Crystal record: PbSi9 (C2)

This crystal was built from PbSn9 (C2; itself made from Sn by substitution) by replacing Sn by Si.

Method
We optimised the atoms and lattice with plane-wave PBEsol, keeping the symmetry. For comparison we relaxed it with the machine-learned potential MACE-MPA-0.

Computing times, on virtual CPUs of a shared Intel Xeon (Granite Rapids) server
Method | k-points | One run
PBEsol | 6×6×7 | 2.2 min on 1 CPU
MACE-MPA-0 | n/a | under 1 s on 1 CPU
One run is the wall time to compute the 10-atom cell from scratch, at fixed geometry with those k-points, plus any analysis of its bands, orbitals and charges, which differs between methods.

The density of states is a broadened average over interpolated bands, and can be 20% or more from the value at the Fermi level itself.

Properties
Property | Method and value
Formation energy (eV/atom) | PBEsol gives 0.280, MACE-MPA-0 gives 0.376
Volume per atom (Å³) | PBEsol gives 16.56, MACE-MPA-0 gives 16.99
Density of states at E_F (states/eV per atom) | PBEsol gives 0.34

It has no band gap in PBEsol, and the states at the Fermi level are mainly Si p. r2SCAN in a DFT program has no result, as its relaxation didn't settle in 14 steps. The tight-binding model GFN1-xTB has no result, as it relaxes the crystal to another structure.

Stability
At 0 K, MACE-MPA-0 finds it unstable, with imaginary vibration at the zone centre (down to 49i cm⁻¹). In PBEsol it is unstable against its elements.

Structure
The crystal is monoclinic (C2). Its primitive cell in POSCAR format:
PbSi9
1.0
4.4448 -3.4944 -0.0058
4.4448 3.4944 -0.0058
-0.3204 0 5.3311
Si Pb
9 1
Direct
0.6454 0.9438 0.5471
0.0255 0.7647 0.3195
0.4543 0.741 0.1879
0.8047 0.6596 0.8884
0.259 0.5457 0.8121
0.6005 0.3995 0.5
0.0562 0.3546 0.4529
0.3404 0.1953 0.1116
0.2353 0.9745 0.6805
0.8287 0.1713 0